Relaxed structures: Mn2AuIn

Biaxial strain was applied to Mn2AuIn in the (110) plane. Positive strain is tensile. Indices refer to the conventional cell of the ordered crystal (P4/mmm). The atoms and the rest of the lattice relaxed, so that the only stress is the imposed one.

Mn2AuIn (P4/mmm), -2% biaxial strain in the (110) plane, spin-polarized, relaxed in PBE (VASP):
{"group": "Cmmm", "cell": {"a": 4.736, "b": 4.888, "c": 5.802}, "sites": [["Au", "2c", 0, 0.5, 0.5], ["In", "2b", 0, 0.5, 0], ["Mn", "4k", 0, 0, 0.2681]]}

Mn2AuIn (P4/mmm), -1% biaxial strain in the (110) plane, spin-polarized, relaxed in PBE (VASP):
{"group": "Cmmm", "cell": {"a": 4.784, "b": 4.86, "c": 5.861}, "sites": [["Au", "2c", 0, 0.5, 0.5], ["In", "2b", 0, 0.5, 0], ["Mn", "4k", 0, 0, 0.2692]]}

Mn2AuIn (P4/mmm), +1% biaxial strain in the (110) plane, spin-polarized, relaxed in PBE (VASP):
{"group": "Cmmm", "cell": {"a": 4.805, "b": 4.881, "c": 5.98}, "sites": [["Au", "2c", 0, 0.5, 0.5], ["In", "2b", 0, 0.5, 0], ["Mn", "4k", 0, 0, 0.2717]]}

Mn2AuIn (P4/mmm), +2% biaxial strain in the (110) plane, spin-polarized, relaxed in PBE (VASP):
{"group": "Cmmm", "cell": {"a": 4.778, "b": 4.929, "c": 6.039}, "sites": [["Au", "2c", 0, 0.5, 0.5], ["In", "2b", 0, 0.5, 0], ["Mn", "4k", 0, 0, 0.273]]}

Mn2AuIn (P4/mmm), +2% biaxial strain in the (110) plane, other dimensions held, spin-polarized, relaxed in PBE (VASP):
{"group": "Cmmm", "cell": {"a": 4.832, "b": 4.929, "c": 6.039}, "sites": [["Au", "2c", 0, 0.5, 0.5], ["In", "2b", 0, 0.5, 0], ["Mn", "4k", 0, 0, 0.2738]]}
